Computed properties of MoFe2ScN (P4/mmm)

MoFe2ScN was derived from MoFe2GaN (P4/mmm) by replacing Ga by Sc.

How was it computed?
We optimised the atoms and lattice with plane-wave r2SCAN in our DFT code, keeping the symmetry. For comparison we relaxed it with PBEsol (our DFT code) and the machine-learned potential SevenNet-l3i5.

Computing times, on virtual CPUs of a shared AMD EPYC server
Method | k-points | One run
r2SCAN (our DFT code) | 10×10×9 | 70 s on 1 CPU
PBEsol (our DFT code) | 10×10×9 | 48 s on 1 CPU
r2SCAN+SOC (VASP) | 10×10×9 | not given
mBEEF (VASP) | 10×10×9 | not given
r2SCAN+rVV10 (VASP) | 10×10×9 | not given
HSE06 (VASP) | 6×6×5 | not given
SevenNet-l3i5 | n/a | under 1 s on 1 CPU
PBEsol+DMFT (w2dynamics) | 14×14×14 | not given
One run is the wall time to compute the 5-atom cell from scratch, at fixed geometry with those k-points, plus any analysis of its bands, orbitals and charges, which differs between methods. DMFT's k-points and times are for primitive cells, which can have fewer atoms, and one run covers its bands and all the iterations of its loop.

r2SCAN tends to overstate a metal's moments. The density of states is a broadened average over interpolated bands, and can be 20% or more from the value at the Fermi level itself. Bulk MoFe2ScN was computed with parallel spins. At its relaxed geometry under PBEsol, the lower of two antiparallel starts ends about 25 meV per magnetic atom lower, so the moment, gap and stability given are not the ground state's. That test may not hold for r2SCAN, which finds much larger moments.

Where are the atoms?
The crystal is tetragonal (P4/mmm). Its primitive cell in POSCAR format:
MoFe2ScN
1.0
3.9348 0 0
0 3.9348 0
0 0 4.1374
N Fe Sc Mo
1 2 1 1
Direct
0 0 0.5
0 0.5 0.5
0.5 0 0.5
0.5 0.5 0
0 0 0

What does the calculation predict?
Property | r2SCAN | PBEsol | SevenNet-l3i5
Formation energy (eV/atom) | −0.148 | −0.273 | −0.167
Spin moment per atom (μB) | 0.85 | 0.75 | n/a
Volume per atom (Å³) | 12.81 | 12.24 | 12.34
Bulk modulus (GPa) | n/a | 195 | 174
Density of states at E_F (states/eV per atom) | 0.51 | 0.92 | n/a

It has no band gap in r2SCAN, and the states at the Fermi level are mainly Fe d. The hybrid HSEsol in our DFT code has no result, as its electronic state failed the program's own checks. The hybrid HSE06 in our DFT code has no result, as its electronic state failed the program's own checks. Dynamical mean-field theory (PBEsol+DMFT in w2dynamics; U = 7.2 eV and J = 0.82 eV on Fe d; U = 3.7 eV and J = 0.53 eV on Mo d; a static U of 6 eV on N p) describes the paramagnet at 600 K. Such results depend on U and J, and some true Mott insulators stay metals. The paramagnet is a metal whose quasiparticles are damped, so its mass enhancement is rough. It has a mass enhancement of 2.6 and unscreened d moments of up to 1.3 μB.

What is known of its stability?
At 0 K, r2SCAN finds no imaginary vibration at the zone centre, though SevenNet-l3i5 finds it unstable, with imaginary vibration at the zone centre (down to 224i cm⁻¹).